Crystal record: YErPd2As2P2 (P4mm)

This crystal was modelled from ErPdAsP (P4/nmm; itself made from UPdAs2 by substitution) by making a 1 + 1 superlattice of Er and Y (100) planes (on the ordered crystal's own axes).

How was it computed?
Structure relaxed by PBEsol in the program VASP. Also run on that structure: the hybrid HSE06 (our DFT code).

Computing times, on virtual CPUs of a shared AMD EPYC server
Method | k-points | One run
PBEsol (VASP) | 10×10×4 | not given
MS1 (VASP) | 10×10×4 | not given
HSE06 (our DFT code) | 8×8×3 | 3 min on 16 CPUs
PBEsol+DMFT (w2dynamics) | 10×10×4 | not given
One run is the wall time to compute the 8-atom cell from scratch, at fixed geometry with those k-points, plus any analysis of its bands, orbitals and charges, which differs between methods. DMFT's k-points and times are for primitive cells, which can have fewer atoms, and one run covers its bands and all the iterations of its loop.

The formation energy's elemental references include orthorhombic P. PBEsol: Without U the 4f levels lie too near the Fermi level. HSE06: An open 4f shell can settle in one of several states, which need not be the lowest. HSE06 tends to make a metal's bands too wide and its moments too large, so a GGA is often nearer to measurement. The density of states is a broadened average over interpolated bands, and can be 20% or more from the value at the Fermi level itself. The spins were started parallel, and another order may lie lower. A review of the runs doubts the density of states, spin moment per atom and formation energy from MS1 (VASP), as the run may have ended in a false, metastable or unconverged electronic or spin state.

Where are the atoms?
The crystal is tetragonal (P4mm). Its primitive cell in POSCAR format:
YErPd2As2P2
1.0
-3.9047 0 0
0 0 -3.9047
0 -9.4769 0
P As Pd Y Er
2 2 2 1 1
Direct
0 0.5 0.3421
0.5 0 0.6578
0.5 0.5 0.0014
0 0 0.0014
0.5 0.5 0.4987
0 0 0.4987
0 0.5 0.7625
0.5 0 0.2376

What does the calculation predict?
Property | Method and value
Formation energy (eV/atom) | PBEsol gives −0.970
Spin moment per atom (μB) | PBEsol gives 0.30, HSE06 gives 0.29
Volume per atom (Å³) | PBEsol gives 18.06
Density of states within 0.4 eV of E_F (states/eV per atom) | PBEsol gives 1.16, HSE06 gives 0.52

It has no band gap in PBEsol. It has none in HSE06 either. With 14×14×6 k-points in place of 10×10×4, PBEsol gives a density of states within 0.4 eV of E_F of 1.68 states/eV per atom. r2SCAN in our DFT code has no result, as it didn't converge within the allowed steps. Dynamical mean-field theory (PBEsol+DMFT in w2dynamics; U = 5.1 eV and J = 0.7 eV on Pd d; a static U of 2 eV on As p and 2 eV on P p; no 4f states) describes the paramagnet at 600 K. Such results depend on U and J, and some true Mott insulators stay metals. The paramagnet is a Fermi liquid. It has a mass enhancement of 1.0 and no large unscreened d moment.

What is known of its stability?
At 0 K, the machine-learned potential MACE-MPA-0 finds it unstable, with imaginary vibration at the zone centre (down to 89i cm⁻¹).